Relaxed structures: MgPd2Cu

In MgPd2Cu, every Cu atom was replaced by Al, Ag or Cd. Each began in the structure of MgPd2Cu, and the atoms and the lattice relaxed within its symmetry.

MgPd2Cu (Fm-3m), relaxed in LDA (Quantum ESPRESSO):
{"group": "Fm-3m", "cell": {"a": 6.001}, "sites": [["Cu", "4b", 0, 0, 0.5], ["Mg", "4a", 0, 0, 0], ["Pd", "8c", 0.25, 0.25, 0.25]]}

MgPd2Cu (Fm-3m), relaxed in r2SCAN+D3(BJ)-ATM (our DFT code):
{"group": "Fm-3m", "cell": {"a": 6.084}, "sites": [["Cu", "4b", 0, 0, 0.5], ["Mg", "4a", 0, 0, 0], ["Pd", "8c", 0.25, 0.25, 0.25]]}

MgPd2Al (Fm-3m), relaxed in r2SCAN+D3(BJ)-ATM (our DFT code):
{"group": "Fm-3m", "cell": {"a": 6.17}, "sites": [["Al", "4b", 0, 0, 0.5], ["Mg", "4a", 0, 0, 0], ["Pd", "8c", 0.25, 0.25, 0.25]]}

MgPd2Ag (Fm-3m), relaxed in r2SCAN+D3(BJ)-ATM (our DFT code):
{"group": "Fm-3m", "cell": {"a": 6.305}, "sites": [["Ag", "4b", 0, 0, 0.5], ["Mg", "4a", 0, 0, 0], ["Pd", "8c", 0.25, 0.25, 0.25]]}

MgPd2Cd (Fm-3m), unstable to distortion according to a learned potential, relaxed in r2SCAN (our DFT code):
{"group": "Fm-3m", "cell": {"a": 6.399}, "sites": [["Cd", "4b", 0, 0, 0.5], ["Mg", "4a", 0, 0, 0], ["Pd", "8c", 0.25, 0.25, 0.25]]}

MgPd2Cd (Fm-3m), unstable to distortion according to a learned potential, relaxed in PBEsol (our DFT code):
{"group": "Fm-3m", "cell": {"a": 6.36}, "sites": [["Cd", "4b", 0, 0, 0.5], ["Mg", "4a", 0, 0, 0], ["Pd", "8c", 0.25, 0.25, 0.25]]}

MgPd2Cd (Fm-3m), unstable to distortion according to a learned potential, relaxed in LDA (Quantum ESPRESSO):
{"group": "Fm-3m", "cell": {"a": 6.284}, "sites": [["Cd", "4b", 0, 0, 0.5], ["Mg", "4a", 0, 0, 0], ["Pd", "8c", 0.25, 0.25, 0.25]]}

MgPd2Cd (Fm-3m), unstable to distortion according to a learned potential, relaxed in r2SCAN+D3(BJ)-ATM (our DFT code):
{"group": "Fm-3m", "cell": {"a": 6.375}, "sites": [["Cd", "4b", 0, 0, 0.5], ["Mg", "4a", 0, 0, 0], ["Pd", "8c", 0.25, 0.25, 0.25]]}

MgPd2Cd (Fm-3m), held on the lattice of MgPd2Cu, relaxed in r2SCAN (our DFT code):
{"group": "Fm-3m", "cell": {"a": 6.104}, "sites": [["Cd", "4b", 0, 0, 0.5], ["Mg", "4a", 0, 0, 0], ["Pd", "8c", 0.25, 0.25, 0.25]]}

MgPd2Cd (Fm-3m), held on the lattice of MgPd2Cu, relaxed in PBEsol (our DFT code):
{"group": "Fm-3m", "cell": {"a": 6.075}, "sites": [["Cd", "4b", 0, 0, 0.5], ["Mg", "4a", 0, 0, 0], ["Pd", "8c", 0.25, 0.25, 0.25]]}

MgPd2Cd (Fm-3m), held on the lattice of MgPd2Cu, relaxed in LDA (Quantum ESPRESSO):
{"group": "Fm-3m", "cell": {"a": 6.001}, "sites": [["Cd", "4b", 0, 0, 0.5], ["Mg", "4a", 0, 0, 0], ["Pd", "8c", 0.25, 0.25, 0.25]]}

MgPd2Cd (Fm-3m), held on the lattice of MgPd2Cu, relaxed in r2SCAN+D3(BJ)-ATM (our DFT code):
{"group": "Fm-3m", "cell": {"a": 6.084}, "sites": [["Cd", "4b", 0, 0, 0.5], ["Mg", "4a", 0, 0, 0], ["Pd", "8c", 0.25, 0.25, 0.25]]}
